Cs2Ac2Se3S (Pm)

Cs2Ac2Se3S was derived from CsAcS2 (R-3m) by replacing 75% of the S by Se in an ordered pattern.

Method
Structure relaxed by r2SCAN in a DFT program. Also run on that structure: the hybrid HSE06. Relaxed separately: PBEsol.

Computing times, on virtual CPUs of a shared AMD EPYC server
Method | k-points | One run
r2SCAN | 6×4×3 | 2.5 min on 1 CPU
PBEsol | 6×4×3 | 2.9 min on 1 CPU
HISS | 3×2×2 | 87 s on 2 CPUs
HSE06 | 3×2×2 | 88 s on 2 CPUs
One run is the wall time to compute the 8-atom cell from scratch, at fixed geometry with those k-points, plus any analysis of its bands, orbitals and charges, which differs between methods.

Spin-orbit coupling is left out of the properties listed below, though the crystal holds Ac. The formation energy's elemental references include the S8 molecule.

Structure
The crystal is monoclinic, Pm (No. 6), with a = 7.950 Å, b = 4.590 Å, c = 8.760 Å, β = 107.6°. Its sites are Se 1a (0.768, 0, 0.302), 1b (0.267, 1/2, 0.303), 1a (0.235, 0, 0.704); S 1b (0.728, 1/2, 0.685); Cs 1a (0.993, 0, 0.997), 1b (0.506, 1/2, 0.000); Ac 1b (0.998, 1/2, 0.504), 1a (0.505, 0, 0.505).

Properties
Band gap (eV): r2SCAN gives 2.79, HSE06 gives 3.25, PBEsol gives 2.27
Formation energy (eV/atom): r2SCAN gives −2.126, PBEsol gives −1.815
Volume per atom (Å³): r2SCAN gives 38.09, PBEsol gives 36.47
Mean static permittivity: r2SCAN gives 11.2, PBEsol gives 12.2
Bulk modulus (GPa): PBEsol gives 33
Long-wavelength refractive index: r2SCAN gives 2.09, PBEsol gives 2.23

In r2SCAN the gap is nearly direct in this ordered cell; the valence edge is mainly Se p; the conduction edge is mainly Ac d.

Stability
At 0 K, r2SCAN finds no imaginary vibration at the zone centre. Its r2SCAN energy of mixing from CsAcS2 and CsAcSe2 in the R-3m structure is +3 meV/atom.